Orthorhombic ScGa2AlN4 from first principles

The starting structure is that of GaAlN2 (P-4m2), with half of the Al replaced by Sc in one ordered arrangement.

The geometry is from HSE06 (VASP, 520 eV cutoff) under symmetry constraints. Single-point runs followed with RPA@r2SCAN (VASP). Values from r2SCAN (VASP) follow a separate relaxation.

Computing times, on virtual CPUs of a shared Intel Xeon server
Method | k-points | One run
HSE06 (VASP) | 4×2×3 | 4 min on 6 CPUs
r2SCAN (VASP) | 8×4×6 | 3.4 min on 1 CPU
MVS (VASP) | 8×4×6 | 2.8 min on 1 CPU
r2SCAN+rVV10 (VASP) | 8×4×6 | 3.9 min on 1 CPU
PBE0 (VASP) | 4×2×3 | 2.2 min on 6 CPUs
RPA@r2SCAN (VASP) | n/a | 32 min on 16 CPUs
HSE06+BSE (VASP) | 8×4×6 | 12 min on 16 CPUs
One run is the wall time to compute the 8-atom cell from scratch, at fixed geometry with those k-points, plus any analysis of its bands, orbitals and charges, which differs between methods. Semilocal runs correct the energies, forces and stresses of HSE06 (VASP) for a coarse k-mesh, and a single run's time leaves them out. The time of a method with +BSE in its name includes its semilocal bands and screening, but not the run whose gap it borrows. The RPA's time for a cell covers about twenty starts of its program, on the primitive cell and several k-meshes, which count as one run.

The RPA's numerical error is about 5 meV per atom in a crystal with a clear gap and 15 in one without, or at times three times that, so it doesn't resolve smaller differences. Optical values are for the mean permittivity over polarisations, from direct transitions, broadened by 0.1 eV or more, and lack excitons, local fields and phonons. They have a k-mesh of their own (20×10×16), which can leave them a few per cent off. For HSE06 they come from its own bands, often on a coarser mesh. The onset of absorption is not the band gap. In tests on known crystals, it was typically 23% too low in PBEsol and 8% too low in r2SCAN, but 9% too high with the hybrid HSE06. In tests on transparent crystals, the index at 589 nm was typically 11% too high in PBEsol and 6% too high in r2SCAN, and 3 or 4% off with the hybrid HSE06. The HSE06 k-mesh is coarse, which can put its gap about 0.1 eV off.

Band gap (eV): HSE06 gives 3.79, r2SCAN gives 2.92
Formation energy (eV/atom): HSE06 gives −1.070, r2SCAN gives −1.164, RPA@r2SCAN gives −1.073
Volume per atom (Å³): HSE06 gives 11.85, r2SCAN gives 11.89
Onset of strong absorption (10 per μm), in eV: HSE06 gives 4.75, r2SCAN gives 3.98
Reflectance at 589 nm (%): HSE06 gives 14.8, r2SCAN gives 17.7
Refractive index at 589 nm: HSE06 gives 2.25, r2SCAN gives 2.45

In HSE06 the gap is indirect; the conduction edge is mainly N s and Ga s. Excitons were added by the Bethe-Salpeter equation (HSE06+BSE, in VASP), on r2SCAN bands moved rigidly to the gap of HSE06. The equation's k-mesh and limited bands can put its refractive index 5% off, or 10% near the absorption edge. HSE06's gap is often 1 to 3 eV too narrow in a wide-gap crystal, and about 1 eV in a thin film, which puts the excitons too low by as much, and an index up to 15% too high. In HSE06+BSE, the mean refractive index at 589 nm is 2.49.

At 0 K, PBEsol in the program VASP finds no imaginary vibration at the zone centre.

data_ScGa2AlN4
_symmetry_space_group_name_H-M 'Pmm2'
_symmetry_Int_Tables_number 25
_cell_length_a 3.221
_cell_length_b 6.534
_cell_length_c 4.503
_cell_angle_alpha 90
_cell_angle_beta 90
_cell_angle_gamma 90
loop_
_atom_site_label
_atom_site_fract_x
_atom_site_fract_y
_atom_site_fract_z
N1 0 0 0.271
N2 0.5 0.2313 0.7526
N3 0 0.5 0.2183
Al1 0.5 0 0.5052
Sc1 0.5 0.5 0.5007
Ga1 0 0.2385 0.9998